Relaxed structures: Zn5SSe2Te2

Films of Zn5SSe2Te2 with (100) faces were cut to different thicknesses. Each has the bulk's composition, and bare surfaces. Indices refer to the conventional cell of the ordered crystal (I-4m2). The in-plane lattice was held at the bulk's, and all atoms relaxed.

Zn5SSe2Te2 (I-4m2), relaxed in PBEsol:
{"group": "I-4m2", "cell": {"a": 4.085, "c": 28.506}, "sites": [["S", "2d", 0, 0.5, 0.75], ["Se", "4f", 0, 0.5, 0.1597], ["Te", "4f", 0, 0.5, 0.5558], ["Zn", "2a", 0, 0, 0], ["Zn", "4e", 0, 0, 0.2075], ["Zn", "4e", 0, 0, 0.3883]]}

Zn5SSe2Te2 (I-4m2), relaxed in r2SCAN+D4:
{"group": "I-4m2", "cell": {"a": 4.098, "c": 28.553}, "sites": [["S", "2d", 0, 0.5, 0.75], ["Se", "4f", 0, 0.5, 0.1598], ["Te", "4f", 0, 0.5, 0.5559], ["Zn", "2a", 0, 0, 0], ["Zn", "4e", 0, 0, 0.2076], ["Zn", "4e", 0, 0, 0.3881]]}

The (100) surface of Zn5SSe2Te2 (I-4m2), 4.1 Å film, relaxed in HSE06:
20
Lattice="4.1339 0 0 0 28.8975 0 0 0 15.0427" pbc="T T F"
Te 0 15.533 5.931
Te 0 27.318 5.962
Se 0 10.167 6.251
Se 0 3.866 6.451
Zn 2.067 9.061 6.865
Zn 2.067 26.23 7.049
Zn 2.067 14.537 7.115
S 0 21.473 7.22
Zn 2.067 3.01 7.396
Zn 0 6.068 7.351
Zn 0 17.458 7.647
Zn 2.067 20.517 7.691
S 2.067 7.025 7.822
Zn 0 0.088 7.928
Zn 0 11.781 7.994
Zn 0 23.51 8.177
Se 2.067 18.315 8.591
Se 2.067 24.616 8.792
Te 2.067 1.084 9.111
Te 2.067 12.869 9.08

The (100) surface of Zn5SSe2Te2 (I-4m2), 4.1 Å film, relaxed in PBEsol:
20
Lattice="4.085 0 0 0 28.5054 0 0 0 15.0427" pbc="T T F"
Te 0 15.343 5.945
Te 0 26.929 5.994
Se 0 9.977 6.246
Se 0 3.855 6.446
Zn 2.042 8.909 6.935
Zn 2.042 14.354 7.129
S 0 21.184 7.071
Zn 2.042 25.864 7.1
Zn 2.042 2.992 7.391
Zn 0 5.995 7.449
Zn 2.042 20.248 7.593
Zn 0 17.244 7.652
Zn 0 0.102 7.914
Zn 0 11.611 7.943
S 2.042 6.932 7.972
Zn 0 23.161 8.108
Se 2.042 18.107 8.597
Se 2.042 24.23 8.797
Te 2.042 12.676 9.049
Te 2.042 1.09 9.098

The (100) surface of Zn5SSe2Te2 (I-4m2), 4.1 Å film, relaxed in r2SCAN:
20
Lattice="4.1135 0 0 0 28.6843 0 0 0 15.0427" pbc="T T F"
Te 0 15.366 5.916
Te 0 27.133 5.93
Se 0 10.132 6.266
Se 0 3.809 6.497
Zn 2.057 9.028 6.873
Zn 2.057 26.07 7.034
Zn 2.057 14.409 7.125
Zn 0 6.025 7.336
S 0 21.323 7.261
Zn 2.057 2.956 7.435
Zn 0 17.298 7.608
Zn 2.057 20.367 7.707
S 2.057 6.981 7.781
Zn 0 0.067 7.918
Zn 0 11.728 8.009
Zn 0 23.37 8.17
Se 2.057 18.151 8.546
Se 2.057 24.474 8.777
Te 2.057 1.024 9.127
Te 2.057 12.79 9.113

The (100) surface of Zn5SSe2Te2 (I-4m2), 4.1 Å film, relaxed in r2SCAN+D4:
20
Lattice="4.0983 0 0 0 28.5539 0 0 0 15.0427" pbc="T T F"
Te 0 15.322 5.911
Te 0 27.014 5.94
Se 0 10.078 6.25
Se 0 3.79 6.449
Zn 2.049 8.976 6.875
Zn 2.049 14.356 7.118
Zn 2.049 25.952 7.053
S 0 21.218 7.234
Zn 0 5.986 7.338
Zn 2.049 2.941 7.402
Zn 0 17.218 7.641
Zn 2.049 20.263 7.704
S 2.049 6.941 7.809
Zn 0 0.079 7.924
Zn 0 11.675 7.99
Zn 0 23.253 8.167
Se 2.049 18.067 8.594
Se 2.049 24.355 8.792
Te 2.049 1.045 9.131
Te 2.049 12.737 9.102

The (100) surface of Zn5SSe2Te2 (I-4m2), 6.1 Å film, relaxed in HSE06:
30
Lattice="4.1339 0 0 0 28.8975 0 0 0 17.0853" pbc="T T F"
Te 0 16.067 6.195
Te 0 27.319 6.212
Se 0 4.553 6.373
Se 0 9.822 6.401
S 0 21.585 6.517
Zn 2.067 14.708 6.844
Zn 2.067 3.4 6.859
Zn 2.067 8.702 6.948
Zn 2.067 20.594 6.913
Zn 2.067 25.983 6.903
Te 2.067 1.397 8.543
Zn 0 5.744 8.543
S 2.067 7.023 8.543
Zn 0 11.063 8.543
Te 2.067 12.734 8.543
Zn 0 17.341 8.543
Se 2.067 18.778 8.543
Zn 0 22.774 8.543
Se 2.067 24.201 8.543
Zn 0 28.618 8.543
Zn 2.067 8.702 10.137
Zn 2.067 3.4 10.226
Zn 2.067 14.708 10.241
Zn 2.067 20.594 10.172
Zn 2.067 25.983 10.183
S 0 21.585 10.568
Se 0 4.553 10.713
Se 0 9.822 10.684
Te 0 16.067 10.89
Te 0 27.319 10.874

The (100) surface of Zn5SSe2Te2 (I-4m2), 6.1 Å film, relaxed in PBEsol:
30
Lattice="4.085 0 0 0 28.5054 0 0 0 17.0853" pbc="T T F"
Te 0 15.859 6.21
Te 0 26.955 6.224
Se 0 4.502 6.38
Se 0 9.694 6.405
S 0 21.306 6.519
Zn 2.042 3.364 6.912
Zn 2.042 14.521 6.899
Zn 2.042 8.592 6.995
Zn 2.042 20.331 6.959
Zn 2.042 25.642 6.951
Te 2.042 1.356 8.543
Zn 0 5.647 8.543
S 2.042 6.906 8.543
Zn 0 10.887 8.543
Te 2.042 12.539 8.543
Zn 0 17.086 8.543
Se 2.042 18.506 8.543
Zn 0 22.443 8.543
Se 2.042 23.853 8.543
Zn 0 28.205 8.543
Zn 2.042 8.592 10.09
Zn 2.042 20.331 10.126
Zn 2.042 25.642 10.134
Zn 2.042 3.364 10.173
Zn 2.042 14.521 10.186
S 0 21.306 10.567
Se 0 4.502 10.705
Se 0 9.694 10.68
Te 0 15.859 10.875
Te 0 26.955 10.861

The (100) surface of Zn5SSe2Te2 (I-4m2), 6.1 Å film, relaxed in r2SCAN:
30
Lattice="4.1135 0 0 0 28.6843 0 0 0 17.0853" pbc="T T F"
Te 0 15.952 6.202
Te 0 27.111 6.219
Se 0 4.527 6.378
Se 0 9.743 6.406
S 0 21.428 6.519
Zn 2.057 3.39 6.887
Zn 2.057 14.611 6.875
Zn 2.057 20.452 6.936
Zn 2.057 25.794 6.93
Zn 2.057 8.64 6.971
Te 2.057 1.382 8.543
Zn 0 5.698 8.543
S 2.057 6.962 8.543
Zn 0 10.968 8.543
Te 2.057 12.63 8.543
Zn 0 17.208 8.543
Se 2.057 18.636 8.543
Zn 0 22.594 8.543
Se 2.057 24.01 8.543
Zn 0 28.396 8.543
Zn 2.057 8.64 10.115
Zn 2.057 20.452 10.15
Zn 2.057 3.39 10.198
Zn 2.057 14.611 10.211
Zn 2.057 25.794 10.155
S 0 21.428 10.566
Se 0 4.527 10.707
Se 0 9.743 10.679
Te 0 15.952 10.883
Te 0 27.111 10.867

The (100) surface of Zn5SSe2Te2 (I-4m2), 6.1 Å film, relaxed in r2SCAN+D4:
30
Lattice="4.0983 0 0 0 28.5539 0 0 0 17.0853" pbc="T T F"
Te 0 15.887 6.199
Te 0 26.993 6.216
Se 0 4.514 6.374
Se 0 9.701 6.402
S 0 21.335 6.515
Zn 2.049 3.374 6.885
Zn 2.049 14.543 6.874
Zn 2.049 20.357 6.933
Zn 2.049 25.674 6.929
Zn 2.049 8.596 6.968
Te 2.049 1.376 8.543
Zn 0 5.668 8.543
S 2.049 6.928 8.543
Zn 0 10.912 8.543
Te 2.049 12.571 8.543
Zn 0 17.126 8.543
Se 2.049 18.55 8.543
Zn 0 22.485 8.543
Se 2.049 23.898 8.543
Zn 0 28.262 8.543
Zn 2.049 8.596 10.117
Zn 2.049 3.374 10.201
Zn 2.049 14.543 10.212
Zn 2.049 20.357 10.153
Zn 2.049 25.674 10.157
S 0 21.335 10.571
Se 0 4.514 10.712
Se 0 9.701 10.684
Te 0 15.887 10.886
Te 0 26.993 10.87

The (100) surface of Zn5SSe2Te2 (I-4m2), 8.2 Å film, relaxed in HSE06:
40
Lattice="4.1339 0 0 0 28.8975 0 0 0 19.128" pbc="T T F"
Te 0 16.095 6.09
Te 0 27.239 6.126
Se 0 4.62 6.344
Se 0 9.762 6.368
S 0 21.616 6.536
Zn 2.067 3.493 6.903
Zn 2.067 14.793 6.87
Zn 2.067 20.659 7.014
Zn 2.067 26.007 7.015
Zn 2.067 8.722 7.078
Zn 0 11.192 8.336
Zn 0 28.724 8.289
Zn 0 17.419 8.364
Te 2.067 1.456 8.517
Zn 0 5.806 8.478
Te 2.067 12.82 8.546
Zn 0 22.864 8.486
Se 2.067 18.817 8.587
S 2.067 7.058 8.662
Se 2.067 24.261 8.668
Se 0 4.368 10.541
Se 0 9.813 10.46
S 0 21.507 10.466
Zn 2.067 8.415 10.642
Te 0 15.905 10.611
Te 0 27.269 10.582
Zn 2.067 20.255 10.65
Zn 2.067 2.97 10.764
Zn 2.067 14.275 10.839
Zn 2.067 25.641 10.792
Zn 0 23.171 12.05
Zn 0 6.21 12.114
Zn 0 11.558 12.112
Zn 0 17.941 12.225
Zn 0 0.344 12.258
S 2.067 7.167 12.592
Se 2.067 19.068 12.784
Se 2.067 24.211 12.76
Te 2.067 1.647 13.038
Te 2.067 12.79 13.002

The (100) surface of Zn5SSe2Te2 (I-4m2), 8.2 Å film, relaxed in PBEsol:
40
Lattice="4.085 0 0 0 28.5054 0 0 0 19.128" pbc="T T F"
Te 0 15.889 6.115
Te 0 26.873 6.151
Se 0 4.572 6.361
Se 0 9.631 6.381
S 0 21.335 6.55
Zn 2.042 14.609 6.926
Zn 2.042 3.462 6.961
Zn 2.042 8.616 7.133
Zn 2.042 20.396 7.071
Zn 2.042 25.668 7.07
Zn 0 11.027 8.346
Zn 0 28.318 8.308
Zn 0 17.167 8.383
Te 2.042 1.426 8.533
Zn 0 5.718 8.491
Zn 0 22.54 8.5
Te 2.042 12.638 8.561
Se 2.042 18.55 8.603
S 2.042 6.949 8.678
Se 2.042 23.922 8.687
Se 0 9.669 10.441
S 0 21.202 10.45
Se 0 4.297 10.525
Zn 2.042 8.288 10.628
Te 0 15.678 10.595
Zn 2.042 19.971 10.637
Te 0 26.89 10.567
Zn 2.042 2.914 10.745
Zn 2.042 14.065 10.82
Zn 2.042 25.28 10.782
Zn 0 22.869 11.995
Zn 0 6.143 12.057
Zn 0 11.415 12.058
Zn 0 0.357 12.202
Zn 0 17.715 12.167
S 2.042 7.083 12.578
Se 2.042 23.884 12.747
Se 2.042 18.825 12.767
Te 2.042 1.636 13.013
Te 2.042 12.62 12.977

The (100) surface of Zn5SSe2Te2 (I-4m2), 8.2 Å film, relaxed in r2SCAN:
40
Lattice="4.1135 0 0 0 28.6843 0 0 0 19.128" pbc="T T F"
Te 0 15.987 6.105
Te 0 27.032 6.142
Se 0 4.599 6.354
Se 0 9.679 6.378
S 0 21.459 6.543
Zn 2.057 3.487 6.93
Zn 2.057 14.7 6.897
Zn 2.057 20.518 7.04
Zn 2.057 25.819 7.042
Zn 2.057 8.658 7.102
Zn 0 11.098 8.341
Zn 0 28.501 8.304
Zn 0 17.285 8.381
Te 2.057 1.443 8.514
Zn 0 5.763 8.487
Te 2.057 12.719 8.541
Zn 0 22.687 8.491
Se 2.057 18.677 8.593
S 2.057 7 8.671
Se 2.057 24.074 8.674
Se 0 4.334 10.535
Se 0 9.732 10.454
S 0 21.342 10.456
Zn 2.057 8.345 10.637
Te 0 15.785 10.614
Zn 2.057 20.105 10.641
Te 0 27.061 10.587
Zn 2.057 2.943 10.747
Zn 2.057 14.159 10.824
Zn 2.057 25.44 10.787
Zn 0 23.001 12.026
Zn 0 6.176 12.088
Zn 0 11.476 12.086
Zn 0 0.358 12.231
Zn 0 17.83 12.198
S 2.057 7.117 12.585
Se 2.057 18.942 12.774
Se 2.057 24.022 12.75
Te 2.057 1.645 13.023
Te 2.057 12.69 12.986

The (100) surface of Zn5SSe2Te2 (I-4m2), 8.2 Å film, relaxed in r2SCAN+D4:
40
Lattice="4.0983 0 0 0 28.5539 0 0 0 19.128" pbc="T T F"
Te 0 15.921 6.105
Te 0 26.911 6.14
Se 0 4.588 6.352
Se 0 9.635 6.374
S 0 21.365 6.537
Zn 2.049 3.475 6.933
Zn 2.049 14.634 6.903
Zn 2.049 20.424 7.041
Zn 2.049 25.699 7.047
Zn 2.049 8.615 7.106
Zn 0 11.043 8.339
Zn 0 28.368 8.303
Zn 0 17.204 8.383
Te 2.049 1.437 8.518
Zn 0 5.736 8.489
Te 2.049 12.661 8.547
Zn 0 22.582 8.489
Se 2.049 18.591 8.597
S 2.049 6.967 8.678
Se 2.049 23.963 8.68
Se 0 9.686 10.448
S 0 21.244 10.45
Se 0 4.314 10.531
Zn 2.049 8.305 10.639
Te 0 15.714 10.61
Zn 2.049 20.013 10.639
Te 0 26.938 10.581
Zn 2.049 2.927 10.745
Zn 2.049 14.091 10.825
Zn 2.049 25.32 10.789
Zn 0 22.892 12.022
Zn 0 6.147 12.087
Zn 0 11.422 12.081
Zn 0 0.357 12.225
Zn 0 17.751 12.195
S 2.049 7.088 12.591
Se 2.049 18.865 12.776
Se 2.049 23.911 12.754
Te 2.049 1.644 13.023
Te 2.049 12.634 12.988
